Crystal record: Sr3RuSe6 (R-3c)

This crystal was modelled from Sr3RuO6 (R-3) by replacing O by Se.

VASP relaxed the cell in r2SCAN, with PBE PAW potentials (Se, Sr_sv, Ru_pv), a 520 eV cutoff, Gaussian smearing of 0.1 eV. A copy was also relaxed with PBEsol (VASP).

Computing times, on virtual CPUs of a shared Intel Xeon server
Method | k-points | One run
r2SCAN (VASP) | 4×4×4 | not given
r2SCAN (GPAW) | 4×4×4 | 13 min on 8 CPUs
PBEsol (VASP) | 4×4×4 | not given
MS-PBEl (VASP) | 4×4×4 | not given
HSE06 (VASP) | 2×2×2 | not given
One run is the wall time to compute the 20-atom cell from scratch, at fixed geometry with those k-points, plus any analysis of its bands, orbitals and charges, which differs between methods.

An atom moved by 1.5 Å as the cell relaxed, so its bonds may not be those that it was built with. A machine-learned potential finds that this structure, once disturbed, distorts and gains at least 21 meV per atom. The density of states is a broadened average over interpolated bands, and can be 20% or more from the value at the Fermi level itself. A review of the runs doubts the density of states, as the average over energy may be far from the value at the Fermi level itself, and can even change the other way.

The crystal is trigonal (R-3c). Its primitive cell in POSCAR format:
Sr3RuSe6
1.0
6.0862 3.5139 3.9793
-6.0862 3.5139 3.9793
0 -7.0277 3.9793
Se Sr Ru
12 6 2
Direct
0.5125 0.4115 0.1905
0.4875 0.5885 0.8095
0.1905 0.5125 0.4115
0.8095 0.4875 0.5885
0.4115 0.1905 0.5125
0.5885 0.8095 0.4875
0.9115 0.0125 0.6905
0.0885 0.9875 0.3095
0.6905 0.9115 0.0125
0.3095 0.0885 0.9875
0.0125 0.6905 0.9115
0.9875 0.3095 0.0885
0.1533 0.3467 0.75
0.8467 0.6533 0.25
0.75 0.1533 0.3467
0.25 0.8467 0.6533
0.3467 0.75 0.1533
0.6533 0.25 0.8467
0 0 0
0.5 0.5 0.5

Formation energy (eV/atom): r2SCAN gives −1.222, PBEsol gives −1.079
Volume per atom (Å³): r2SCAN gives 25.53, PBEsol gives 24.32
Density of states within 0.4 eV of E_F (states/eV per atom): r2SCAN gives 0.62, PBEsol gives 0.57

It has no band gap in r2SCAN, and the states at the Fermi level are mainly Se p and Ru d. The machine-learned potential SevenNet-l3i5 has no result, as it relaxes the crystal to another structure.